Crystal record: CdMg3ZnO5 (P1)

This crystal was modelled from CdZn4O5 (I-4; itself made from ZnO by substitution) by replacing 75% of the Zn by Mg in an ordered pattern.

How was it computed?
VASP relaxed the cell in r2SCAN, with PBE PAW potentials (O, Mg, Zn, Cd), a 520 eV cutoff, Gaussian smearing of 0.02 eV. That geometry also served for the hybrid HSE06 (VASP). A copy was also relaxed with PBEsol (VASP).

Computing times, on virtual CPUs of a shared Intel Xeon server
Method | k-points | One run
r2SCAN (VASP) | 7×7×7 | 2.9 min on 12 CPUs
PBEsol (VASP) | 7×7×7 | 1.9 min on 4 CPUs
HSE06 (VASP) | 4×4×4 | 11 min on 16 CPUs
HSE06+BSE (VASP) | 7×7×7 | 1.9 h on 16 CPUs
One run is the wall time to compute the 10-atom cell from scratch, at fixed geometry with those k-points, plus any analysis of its bands, orbitals and charges, which differs between methods. The time of a method with +BSE in its name includes its semilocal bands and screening, but not the run whose gap it borrows.

Optical values are for the mean permittivity over polarisations, from direct transitions, broadened by 0.1 eV or more, and lack excitons, local fields and phonons. They have a k-mesh of their own (10×10×10), which can leave them a few per cent off. For HSE06 they come from the transitions of r2SCAN, all moved by the difference between the direct gaps, which can jump by a few tenths of an eV where that gap changes its k-point or its bands. The onset of absorption is not the band gap. In tests on known crystals, it was typically 23% too low in PBEsol and 8% too low in r2SCAN, but 9% too high with the hybrid HSE06. In tests on transparent crystals, the index at 589 nm was typically 11% too high in PBEsol and 6% too high in r2SCAN, and 3 or 4% off with the hybrid HSE06.

Where are the atoms?
data_CdMg3ZnO5
_symmetry_space_group_name_H-M 'P1'
_symmetry_Int_Tables_number 1
_cell_length_a 4.675
_cell_length_b 5.689
_cell_length_c 5.697
_cell_angle_alpha 80.22
_cell_angle_beta 65.82
_cell_angle_gamma 65.76
loop_
_atom_site_label
_atom_site_fract_x
_atom_site_fract_y
_atom_site_fract_z
O1 0.4177 0.3962 0.8248
O2 0.7574 0.8273 0.6061
O3 0.1918 0.1711 0.3962
O4 0.6342 0.6078 0.1744
O5 0.0001 0.9969 0.9988
Zn1 0.0543 0.293 0.0956
Mg1 0.4466 0.707 0.9034
Mg2 0.8466 0.0975 0.7065
Mg3 0.6531 0.9034 0.2942
Cd1 0.2483 0.4998 0.5

What does the calculation predict?
Property | r2SCAN | HSE06 | PBEsol
Band gap (eV) | 2.33 | 3.41 | 1.74
Formation energy (eV/atom) | −2.302 | n/a | −2.110
Volume per atom (Å³) | 12.60 | n/a | 12.63
Onset of strong absorption (10 per μm), in eV | 3.55 | 4.13 | 3.03
Reflectance at 589 nm (%) | 10.6 | 8.2 | 13.7

In r2SCAN the gap is direct; the valence edge is mainly O p. Excitons were added by the Bethe-Salpeter equation (HSE06+BSE, in VASP), on r2SCAN bands moved rigidly to the gap of HSE06. The equation's k-mesh and limited bands can put its refractive index 5% off, or 10% near the absorption edge. HSE06's gap is often 1 to 3 eV too narrow in a wide-gap crystal, and about 1 eV in a thin film, which puts the excitons too low by as much, and an index up to 15% too high. In HSE06+BSE, the mean refractive index at 589 nm is 2.00.

What is known of its stability?
Its r2SCAN energy of mixing from CdZn4O5 and CdMg4O5 in the I-4 structure is −4 meV/atom.